Crystal record: Sc2In2GaN5 (Immm)

The starting structure is that of ScN (Fm-3m), with 1/5 of the Sc replaced by Ga and 2/5 of the Sc replaced by In in one ordered arrangement.

How was it computed?
Structure relaxed by HSE06 in our DFT code. Relaxed separately: r2SCAN (our DFT code) and the machine-learned potential SevenNet-l3i5.

Computing times, on virtual CPUs of a shared AMD EPYC server
Method | k-points | One run
HSE06 (our DFT code) | 8×8×8 | 47 s on 8 CPUs
HSE06 (VASP) | 5×5×5 | not given
r2SCAN (our DFT code) | 8×8×8 | 81 s on 1 CPU
r2SCAN+rVV10 (our DFT code) | 8×8×8 | 37 s on 1 CPU
sX-LDA (VASP) | 4×4×4 | not given
SevenNet-l3i5 | n/a | under 1 s on 1 CPU
One run is the wall time to compute the 10-atom cell from scratch, at fixed geometry with those k-points, plus any analysis of its bands, orbitals and charges, which differs between methods. Semilocal runs correct the energies, forces and stresses of HSE06 (VASP) for a coarse k-mesh, and a single run's time leaves them out.

Where are the atoms?
The crystal is orthorhombic (Immm). Its primitive cell in extended XYZ format, in Å:
10
Lattice="-3.1695 0 0 0 4.5482 0 -1.5848 -2.2741 -7.934" pbc="T T T"
N -1.585 0 -4.804
N -3.17 2.274 -3.13
N -1.585 0 -1.444
N 0 2.274 0
N -3.17 2.274 -6.49
Sc -3.17 0 -6.404
Sc -1.585 2.274 -1.53
Ga 0 0 0
In -1.585 2.274 -4.796
In -3.17 0 -3.138

Sc has 6 N at 2.20 to 2.28 Å; In has 6 N at 2.27 to 2.32 Å; Ga has 6 N at 2.14 to 2.27 Å.

What is known of its stability?
At 0 K, PBEsol in our DFT code finds it unstable, with imaginary vibration at the zone centre (down to 79i cm⁻¹).

What does the calculation predict?
Property | HSE06 | r2SCAN | SevenNet-l3i5
Band gap (eV) | 2.05 | 1.37 | n/a
Formation energy (eV/atom) | −0.681 | −0.818 | −0.642
Volume per atom (Å³) | 11.44 | 11.54 | 11.88
Bulk modulus (GPa) | n/a | n/a | 189
Harmonic-mean electron mass (m_e) | n/a | 0.160 | n/a
Shear modulus (GPa) | n/a | n/a | 96

In HSE06 the gap is indirect; the conduction edge is mainly N s, In s and Ga s.